Computed properties of KRbZrF6 (P-3m1)

KRbZrF6 was derived from CsRbZrF6 (P3m1; itself made from Rb2HfF6 by substitution) by rearranging the Rb and Cs atoms into a pattern of space group P-3m1, then replacing Cs by K.

How was it computed?
We optimised the atoms and lattice with plane-wave r2SCAN in VASP, keeping the symmetry. We then ran the hybrid HSE06@PBE (GPAW) on the result.

Computing times, on virtual CPUs of a shared server
Method | k-points | One run
r2SCAN (VASP) | 4×4×2 | not given
r2SCAN (GPAW) | 4×4×2 | 8.1 min on 8 CPUs
TPSS (Quantum ESPRESSO) | 4×4×2 | not given
HSE06@PBE (GPAW) | 2×2×1 | 50 s on 4 CPUs
One run is the wall time to compute the 18-atom cell from scratch, at fixed geometry with those k-points, plus any analysis of its bands, orbitals and charges, which differs between methods.

Where are the atoms?
The crystal is trigonal (P-3m1). Its primitive cell in fractional coordinates:
a, b, c = 6.039, 6.039, 9.352 Å; α, β, γ = 90°, 90°, 120°
F 0.8385 0.1615 0.3817
F 0.8377 0.1623 0.8836
F 0.8385 0.677 0.3817
F 0.8377 0.6754 0.8836
F 0.323 0.1615 0.3817
F 0.3246 0.1623 0.8836
F 0.1623 0.8377 0.1164
F 0.1615 0.8385 0.6183
F 0.1623 0.3246 0.1164
F 0.1615 0.323 0.6183
F 0.6754 0.8377 0.1164
F 0.677 0.8385 0.6183
Rb 0.3333 0.6667 0.3501
Rb 0.6667 0.3333 0.6499
K 0.3333 0.6667 0.8459
K 0.6667 0.3333 0.1541
Zr 0 0 0
Zr 0 0 0.5

What is known of its stability?
At 0 K, the machine-learned potential PET-MAD-S 1.6 finds it unstable, with imaginary vibration at the zone centre (down to 44i cm⁻¹).

What does the calculation predict?
Band gap (eV): r2SCAN gives 7.45, HSE06@PBE gives 9.45
Formation energy (eV/atom): r2SCAN gives −3.684
Volume per atom (Å³): r2SCAN gives 16.41
Harmonic-mean electron mass (m_e): r2SCAN gives 4.149

In r2SCAN the gap is nearly direct in this ordered cell; the valence edge is mainly F p; the conduction edge is mainly Zr d. Local-orbital vdW-DF in the program SIESTA disagrees on the harmonic-mean electron mass, giving 6.088 m_e.